Relaxed structures: C52H46O4

Hydrostatic pressure was applied to C52H46O4. The atoms and the lattice relaxed at each pressure.

C52H46O4 (P-1), relaxed in rVV10:
{"group": "P-1", "cell": {"a": 8.75, "b": 9.09, "c": 11.767, "alpha": 90.67, "beta": 92.29, "gamma": 97.29}, "sites": [["C", "2i", 0.0191, 0.2414, 0.9476], ["C", "2i", 0.0343, 0.4067, 0.5896], ["C", "2i", 0.0806, 0.3501, 0.0277], ["C", "2i", 0.0828, 0.054, 0.3737], ["C", "2i", 0.0967, 0.1481, 0.2645], ["C", "2i", 0.1047, 0.531, 0.4112], ["C", "2i", 0.1163, 0.1791, 0.8746], ["C", "2i", 0.1397, 0.4351, 0.5035], ["C", "2i", 0.2125, 0.5609, 0.3237], ["C", "2i", 0.2258, 0.9727, 0.3746], ["C", "2i", 0.2264, 0.0881, 0.1998], ["C", "2i", 0.2389, 0.3977, 0.0324], ["C", "2i", 0.2758, 0.2241, 0.8806], ["C", "2i", 0.2838, 0.3725, 0.5038], ["C", "2i", 0.2848, 0.7557, 0.6809], ["C", "2i", 0.2865, 0.6745, 0.781], ["C", "2i", 0.3162, 0.9107, 0.6853], ["C", "2i", 0.3197, 0.7498, 0.8855], ["C", "2i", 0.3244, 0.2876, 0.5984], ["C", "2i", 0.3363, 0.3353, 0.9592], ["C", "2i", 0.347, 0.4969, 0.3254], ["C", "2i", 0.3471, 0.9865, 0.7897], ["C", "2i", 0.3491, 0.9044, 0.89], ["C", "2i", 0.3525, 0.2243, 0.686], ["C", "2i", 0.381, 0.157, 0.7971], ["C", "2i", 0.3821, 0.4018, 0.4147], ["H", "2i", 0.0055, 0.3974, 0.0859], ["H", "2i", 0.0121, 0.8636, 0.7862], ["H", "2i", 0.0219, 0.0269, 0.6316], ["H", "2i", 0.061, 0.3352, 0.6597], ["H", "2i", 0.0676, 0.0946, 0.8126], ["H", "2i", 0.0782, 0.1222, 0.4506], ["H", "2i", 0.1045, 0.7958, 0.0579], ["H", "2i", 0.1268, 0.2663, 0.2846], ["H", "2i", 0.1862, 0.6357, 0.2558], ["H", "2i", 0.1971, 0.0619, 0.1097], ["H", "2i", 0.2115, 0.8636, 0.4144], ["H", "2i", 0.2569, 0.6989, 0.5992], ["H", "2i", 0.2618, 0.5537, 0.7781], ["H", "2i", 0.2876, 0.4833, 0.0939], ["H", "2i", 0.3144, 0.9736, 0.6072], ["H", "2i", 0.3214, 0.6884, 0.9643], ["H", "2i", 0.3278, 0.0416, 0.4141], ["H", "2i", 0.3349, 0.1645, 0.2067], ["H", "2i", 0.3738, 0.9611, 0.9721], ["H", "2i", 0.3931, 0.856, 0.205], ["H", "2i", 0.4291, 0.5209, 0.2589], ["H", "2i", 0.4596, 0.3715, 0.9636], ["H", "2i", 0.4892, 0.3529, 0.4148], ["O", "2i", 0.2504, 0.9491, 0.2549], ["O", "2i", 0.4619, 0.7987, 0.1617]]}

C52H46O4 (P-1), at 1 GPa, relaxed in rVV10:
{"group": "P-1", "cell": {"a": 8.533, "b": 8.967, "c": 11.562, "alpha": 90.81, "beta": 92.52, "gamma": 97.97}, "sites": [["C", "2i", 0.0126, 0.2394, 0.948], ["C", "2i", 0.0352, 0.4034, 0.5896], ["C", "2i", 0.0755, 0.3516, 0.0289], ["C", "2i", 0.0761, 0.0574, 0.3747], ["C", "2i", 0.0918, 0.1527, 0.2639], ["C", "2i", 0.1057, 0.5326, 0.4087], ["C", "2i", 0.1127, 0.1764, 0.8749], ["C", "2i", 0.1412, 0.4337, 0.501], ["C", "2i", 0.2149, 0.5637, 0.3192], ["C", "2i", 0.223, 0.9769, 0.377], ["C", "2i", 0.2256, 0.0933, 0.1994], ["C", "2i", 0.2379, 0.4019, 0.0339], ["C", "2i", 0.2764, 0.2236, 0.8819], ["C", "2i", 0.2823, 0.6665, 0.7791], ["C", "2i", 0.2826, 0.7498, 0.6778], ["C", "2i", 0.2878, 0.3703, 0.4997], ["C", "2i", 0.3168, 0.7421, 0.8858], ["C", "2i", 0.3182, 0.9067, 0.6834], ["C", "2i", 0.3294, 0.2842, 0.5952], ["C", "2i", 0.3383, 0.3386, 0.9608], ["C", "2i", 0.349, 0.899, 0.8917], ["C", "2i", 0.3494, 0.9828, 0.7903], ["C", "2i", 0.3515, 0.4982, 0.3193], ["C", "2i", 0.3574, 0.2224, 0.6852], ["C", "2i", 0.385, 0.1556, 0.7986], ["C", "2i", 0.3875, 0.4007, 0.4089], ["H", "2i", 0.0016, 0.6007, 0.9124], ["H", "2i", 0.0191, 0.861, 0.7889], ["H", "2i", 0.0314, 0.0258, 0.6316], ["H", "2i", 0.0625, 0.3297, 0.6597], ["H", "2i", 0.0631, 0.0897, 0.812], ["H", "2i", 0.0703, 0.1266, 0.4527], ["H", "2i", 0.1142, 0.7998, 0.0582], ["H", "2i", 0.1219, 0.2728, 0.2845], ["H", "2i", 0.1875, 0.6402, 0.251], ["H", "2i", 0.1967, 0.0666, 0.1074], ["H", "2i", 0.2076, 0.866, 0.4172], ["H", "2i", 0.253, 0.693, 0.5942], ["H", "2i", 0.2547, 0.5439, 0.7753], ["H", "2i", 0.2873, 0.4908, 0.0954], ["H", "2i", 0.3166, 0.6795, 0.9656], ["H", "2i", 0.3186, 0.9711, 0.6043], ["H", "2i", 0.3278, 0.0476, 0.4178], ["H", "2i", 0.3373, 0.1715, 0.2079], ["H", "2i", 0.3738, 0.9557, 0.9758], ["H", "2i", 0.3841, 0.8558, 0.2028], ["H", "2i", 0.4348, 0.5225, 0.2514], ["H", "2i", 0.4648, 0.3771, 0.9655], ["H", "2i", 0.4965, 0.3511, 0.408], ["O", "2i", 0.2487, 0.9526, 0.2555], ["O", "2i", 0.4541, 0.7983, 0.158]]}

C52H46O4 (P-1), at 1 GPa, relaxed in r2SCAN+D3(BJ):
{"group": "P-1", "cell": {"a": 8.477, "b": 8.943, "c": 11.523, "alpha": 90.7, "beta": 92.48, "gamma": 97.96}, "sites": [["C", "2i", 0.0131, 0.2381, 0.9467], ["C", "2i", 0.035, 0.4036, 0.5893], ["C", "2i", 0.076, 0.3497, 0.0275], ["C", "2i", 0.0762, 0.0582, 0.3744], ["C", "2i", 0.0919, 0.1533, 0.2638], ["C", "2i", 0.1055, 0.5322, 0.409], ["C", "2i", 0.1134, 0.1755, 0.8738], ["C", "2i", 0.141, 0.4334, 0.501], ["C", "2i", 0.2147, 0.5633, 0.3195], ["C", "2i", 0.2229, 0.9776, 0.3757], ["C", "2i", 0.2264, 0.0941, 0.2002], ["C", "2i", 0.2384, 0.3999, 0.0324], ["C", "2i", 0.2771, 0.2227, 0.8809], ["C", "2i", 0.2803, 0.6682, 0.7787], ["C", "2i", 0.2807, 0.7513, 0.6777], ["C", "2i", 0.2877, 0.3702, 0.4995], ["C", "2i", 0.3151, 0.7435, 0.8851], ["C", "2i", 0.3172, 0.9076, 0.683], ["C", "2i", 0.3291, 0.2843, 0.5951], ["C", "2i", 0.339, 0.3372, 0.9595], ["C", "2i", 0.348, 0.8998, 0.8908], ["C", "2i", 0.3488, 0.9832, 0.7894], ["C", "2i", 0.3513, 0.4981, 0.3197], ["C", "2i", 0.3578, 0.2224, 0.6847], ["C", "2i", 0.386, 0.1554, 0.7979], ["C", "2i", 0.3874, 0.4009, 0.4091], ["H", "2i", 0.0011, 0.6029, 0.914], ["H", "2i", 0.0188, 0.8601, 0.789], ["H", "2i", 0.0312, 0.0247, 0.6318], ["H", "2i", 0.0625, 0.3297, 0.6591], ["H", "2i", 0.064, 0.0891, 0.8112], ["H", "2i", 0.0706, 0.1266, 0.4523], ["H", "2i", 0.1136, 0.8011, 0.0593], ["H", "2i", 0.1218, 0.2729, 0.2841], ["H", "2i", 0.1872, 0.6395, 0.2515], ["H", "2i", 0.1987, 0.0693, 0.1082], ["H", "2i", 0.208, 0.8675, 0.4164], ["H", "2i", 0.2511, 0.6949, 0.5943], ["H", "2i", 0.2523, 0.5462, 0.775], ["H", "2i", 0.2875, 0.488, 0.094], ["H", "2i", 0.314, 0.6808, 0.9646], ["H", "2i", 0.3178, 0.9722, 0.6043], ["H", "2i", 0.3277, 0.0485, 0.4157], ["H", "2i", 0.3382, 0.1717, 0.2098], ["H", "2i", 0.3726, 0.9565, 0.9745], ["H", "2i", 0.3847, 0.8573, 0.2031], ["H", "2i", 0.4348, 0.5225, 0.252], ["H", "2i", 0.4655, 0.3754, 0.9641], ["H", "2i", 0.4967, 0.3518, 0.4085], ["O", "2i", 0.2477, 0.9539, 0.2552], ["O", "2i", 0.4544, 0.8001, 0.1592]]}

C52H46O4 (P-1), at 3 GPa, relaxed in r2SCAN+D3(BJ):
{"group": "P-1", "cell": {"a": 8.19, "b": 8.798, "c": 11.266, "alpha": 90.54, "beta": 92.91, "gamma": 98.75}, "sites": [["C", "2i", 0.004, 0.2339, 0.9459], ["C", "2i", 0.0375, 0.3992, 0.5892], ["C", "2i", 0.0685, 0.3496, 0.0272], ["C", "2i", 0.071, 0.0615, 0.3755], ["C", "2i", 0.0876, 0.1584, 0.2628], ["C", "2i", 0.1056, 0.5342, 0.4052], ["C", "2i", 0.1087, 0.1712, 0.873], ["C", "2i", 0.1434, 0.4317, 0.4972], ["C", "2i", 0.2149, 0.5671, 0.3121], ["C", "2i", 0.2229, 0.9813, 0.3782], ["C", "2i", 0.2282, 0.1017, 0.1993], ["C", "2i", 0.2363, 0.4044, 0.0321], ["C", "2i", 0.2748, 0.6601, 0.7755], ["C", "2i", 0.2765, 0.7461, 0.6729], ["C", "2i", 0.278, 0.2221, 0.8811], ["C", "2i", 0.2938, 0.3683, 0.4927], ["C", "2i", 0.3131, 0.7351, 0.8845], ["C", "2i", 0.3191, 0.9047, 0.6796], ["C", "2i", 0.338, 0.2807, 0.5893], ["C", "2i", 0.3412, 0.3412, 0.9597], ["C", "2i", 0.3494, 0.8939, 0.8918], ["C", "2i", 0.3525, 0.9799, 0.7891], ["C", "2i", 0.3554, 0.5013, 0.3098], ["C", "2i", 0.3662, 0.2212, 0.6825], ["C", "2i", 0.3923, 0.1546, 0.799], ["C", "2i", 0.3946, 0.4019, 0.3999], ["H", "2i", 0.0111, 0.6028, 0.9137], ["H", "2i", 0.0264, 0.8579, 0.7926], ["H", "2i", 0.0403, 0.0241, 0.6315], ["H", "2i", 0.0583, 0.082, 0.8097], ["H", "2i", 0.0644, 0.1306, 0.4549], ["H", "2i", 0.0673, 0.3222, 0.6588], ["H", "2i", 0.1166, 0.2803, 0.2834], ["H", "2i", 0.1271, 0.8084, 0.0607], ["H", "2i", 0.1841, 0.6449, 0.2435], ["H", "2i", 0.2014, 0.0774, 0.1048], ["H", "2i", 0.2067, 0.8687, 0.4191], ["H", "2i", 0.2429, 0.536, 0.7711], ["H", "2i", 0.2438, 0.6904, 0.5873], ["H", "2i", 0.2858, 0.4968, 0.0934], ["H", "2i", 0.3101, 0.6708, 0.9654], ["H", "2i", 0.3222, 0.9714, 0.5997], ["H", "2i", 0.3319, 0.0536, 0.42], ["H", "2i", 0.3442, 0.1816, 0.2113], ["H", "2i", 0.3721, 0.8565, 0.1991], ["H", "2i", 0.3747, 0.9503, 0.9779], ["H", "2i", 0.44, 0.5267, 0.2398], ["H", "2i", 0.472, 0.3826, 0.9646], ["H", "2i", 0.4928, 0.647, 0.6022], ["O", "2i", 0.2488, 0.9589, 0.2553], ["O", "2i", 0.4436, 0.7987, 0.154]]}

C52H46O4 (P-1), at 4 GPa, relaxed in rVV10:
{"group": "P-1", "cell": {"a": 8.135, "b": 8.784, "c": 11.248, "alpha": 90.43, "beta": 93.28, "gamma": 99.01}, "sites": [["C", "2i", 0.0009, 0.7672, 0.054], ["C", "2i", 0.0389, 0.3975, 0.5893], ["C", "2i", 0.0646, 0.35, 0.0277], ["C", "2i", 0.0704, 0.0616, 0.3765], ["C", "2i", 0.0864, 0.1595, 0.2627], ["C", "2i", 0.1048, 0.1698, 0.8731], ["C", "2i", 0.1052, 0.5355, 0.404], ["C", "2i", 0.1445, 0.4314, 0.4962], ["C", "2i", 0.2142, 0.5687, 0.3098], ["C", "2i", 0.2243, 0.9815, 0.3804], ["C", "2i", 0.2299, 0.1051, 0.1993], ["C", "2i", 0.2346, 0.4064, 0.0327], ["C", "2i", 0.2739, 0.6562, 0.7739], ["C", "2i", 0.2759, 0.7441, 0.6709], ["C", "2i", 0.2764, 0.2218, 0.8815], ["C", "2i", 0.2964, 0.3679, 0.4907], ["C", "2i", 0.3137, 0.7309, 0.8841], ["C", "2i", 0.3199, 0.9038, 0.6785], ["C", "2i", 0.3404, 0.3426, 0.9604], ["C", "2i", 0.342, 0.2794, 0.5875], ["C", "2i", 0.3505, 0.891, 0.8923], ["C", "2i", 0.3537, 0.9787, 0.7892], ["C", "2i", 0.3565, 0.5027, 0.3067], ["C", "2i", 0.3687, 0.2214, 0.6828], ["C", "2i", 0.3928, 0.1546, 0.8001], ["C", "2i", 0.3973, 0.4023, 0.3969], ["H", "2i", 0.0155, 0.6024, 0.9129], ["H", "2i", 0.0292, 0.858, 0.7936], ["H", "2i", 0.0423, 0.0255, 0.6311], ["H", "2i", 0.0537, 0.0797, 0.8093], ["H", "2i", 0.0627, 0.1311, 0.4562], ["H", "2i", 0.0699, 0.3194, 0.6591], ["H", "2i", 0.1143, 0.2825, 0.2834], ["H", "2i", 0.1338, 0.8107, 0.0608], ["H", "2i", 0.1816, 0.6469, 0.2408], ["H", "2i", 0.2021, 0.0791, 0.1042], ["H", "2i", 0.2075, 0.8671, 0.4204], ["H", "2i", 0.2411, 0.5311, 0.7688], ["H", "2i", 0.2421, 0.6891, 0.5841], ["H", "2i", 0.2847, 0.5005, 0.0937], ["H", "2i", 0.3108, 0.6655, 0.9653], ["H", "2i", 0.324, 0.9717, 0.5981], ["H", "2i", 0.3348, 0.0541, 0.4239], ["H", "2i", 0.3471, 0.1869, 0.2108], ["H", "2i", 0.3678, 0.8542, 0.1972], ["H", "2i", 0.3765, 0.9466, 0.9795], ["H", "2i", 0.4412, 0.5282, 0.2358], ["H", "2i", 0.4729, 0.3851, 0.9656], ["H", "2i", 0.489, 0.6469, 0.6056], ["O", "2i", 0.2522, 0.9607, 0.2561], ["O", "2i", 0.4399, 0.7965, 0.1507]]}
